Relaxed structures: MgY2S3

Films of MgY2S3 were cut with (001), (100) or (110) faces. Each has the bulk's composition, and bare surfaces. Indices refer to the conventional cell of the ordered crystal (I4/mmm). On the cubic axes of the simpler crystal in which Mg and Y aren't told apart, (001) is of the type {100}, (100) is of the type {110} and (110) is of the type {100}. The in-plane lattice was held at the bulk's, and all atoms relaxed.

MgY2S3 (I4/mmm), relaxed in PBEsol:
{"group": "I4/mmm", "cell": {"a": 3.794, "c": 16.327}, "sites": [["Mg", "2a", 0, 0, 0], ["S", "2b", 0, 0, 0.5], ["S", "4e", 0, 0, 0.1574], ["Y", "4e", 0, 0, 0.3273]]}

The (001) surface of MgY2S3 (I4/mmm), 8.2 Å film, relaxed in r2SCAN:
6
Lattice="3.8335 0 0 0 3.8335 0 0 0 18.6392" pbc="T T F"
S 1.917 1.917 6.601
Y 0 0 6.681
S 0 0 9.32
Mg 1.917 1.917 9.32
Y 0 0 11.959
S 1.917 1.917 12.038

The (001) surface of MgY2S3 (I4/mmm), 8.2 Å film, relaxed in PBEsol:
6
Lattice="3.7939 0 0 0 3.7939 0 0 0 18.6392" pbc="T T F"
S 1.897 1.897 6.572
Y 0 0 6.717
S 0 0 9.32
Mg 1.897 1.897 9.32
Y 0 0 11.923
S 1.897 1.897 12.067

The (100) surface of MgY2S3 (I4/mmm), 7.6 Å film, relaxed in r2SCAN:
24
Lattice="16.4882 0 0 0 3.8335 0 0 0 18.6911" pbc="T T F"
S 0 1.917 6.376
S 5.724 1.917 6.439
S 10.764 1.917 6.439
Y 2.839 1.917 6.475
Y 13.65 1.917 6.475
Mg 8.244 1.917 7.005
Mg 0 0 7.989
S 2.654 0 8.362
Y 5.435 0 8.381
Y 11.053 0 8.381
S 13.835 0 8.362
S 8.244 0 8.596
S 0 1.917 10.096
Y 2.809 1.917 10.311
S 5.591 1.917 10.329
S 10.898 1.917 10.329
Y 13.679 1.917 10.311
Mg 8.244 1.917 10.702
Mg 0 0 11.686
Y 5.406 0 12.216
Y 11.083 0 12.216
S 2.52 0 12.253
S 8.244 0 12.315
S 13.968 0 12.253

The (100) surface of MgY2S3 (I4/mmm), 7.6 Å film, relaxed in PBEsol:
24
Lattice="16.3269 0 0 0 3.7939 0 0 0 18.6911" pbc="T T F"
S 0 1.897 6.396
S 5.624 1.897 6.43
S 10.703 1.897 6.43
Y 2.81 1.897 6.573
Y 13.517 1.897 6.573
Mg 8.163 1.897 6.996
Mg 0 0 8.036
S 2.622 0 8.4
Y 5.375 0 8.383
Y 10.951 0 8.383
S 13.704 0 8.4
S 8.163 0 8.594
S 0 1.897 10.097
Y 2.788 1.897 10.308
S 5.541 1.897 10.291
S 10.786 1.897 10.291
Y 13.539 1.897 10.308
Mg 8.163 1.897 10.655
Mg 0 0 11.695
Y 5.353 0 12.118
Y 10.973 0 12.118
S 2.539 0 12.261
S 8.163 0 12.295
S 13.788 0 12.261

The (110) surface of MgY2S3 (I4/mmm), 10.7 Å film, relaxed in r2SCAN:
24
Lattice="8.6783 -0.0013 0 -1.6926 5.1504 0 0 0 21.0485" pbc="T T F"
S 5.368 1.764 6.254
S 1.618 3.385 6.254
S 0 0 6.554
Y 2.677 0.88 6.642
Y 4.309 4.269 6.642
Mg -0.846 2.575 6.719
Y 5.113 1.68 9.13
Y 1.872 3.469 9.13
Mg 0 0 9.159
S 2.452 0.806 9.227
S -0.846 2.575 9.214
S 4.533 4.343 9.227
S 0 0 11.834
S 5.38 1.768 11.821
S 1.606 3.381 11.821
Y 2.719 0.894 11.918
Mg -0.846 2.575 11.889
Y 4.267 4.256 11.918
Mg 0 0 14.33
Y 5.155 1.694 14.407
Y 1.831 3.455 14.407
S -0.846 2.575 14.495
S 2.464 0.81 14.794
S 4.521 4.339 14.794

The (110) surface of MgY2S3 (I4/mmm), 10.7 Å film, relaxed in PBEsol:
24
Lattice="8.5929 0.0001 0 -1.6752 5.0972 0 0 0 21.0485" pbc="T T F"
S 5.292 1.739 6.322
S 1.626 3.358 6.322
S 0 0 6.552
Y 2.642 0.868 6.668
Y 4.276 4.229 6.668
Mg -0.838 2.549 6.761
Mg 0 0 9.154
S 2.442 0.803 9.225
Y 5.07 1.666 9.168
S -0.838 2.549 9.244
Y 1.848 3.431 9.168
S 4.476 4.295 9.225
S 0 0 11.804
S 5.313 1.746 11.824
S 1.605 3.351 11.824
Y 2.686 0.883 11.88
Mg -0.838 2.549 11.894
Y 4.232 4.215 11.88
Mg 0 0 14.288
Y 5.113 1.68 14.38
Y 1.805 3.417 14.38
S -0.838 2.549 14.497
S 2.464 0.81 14.726
S 4.454 4.288 14.726
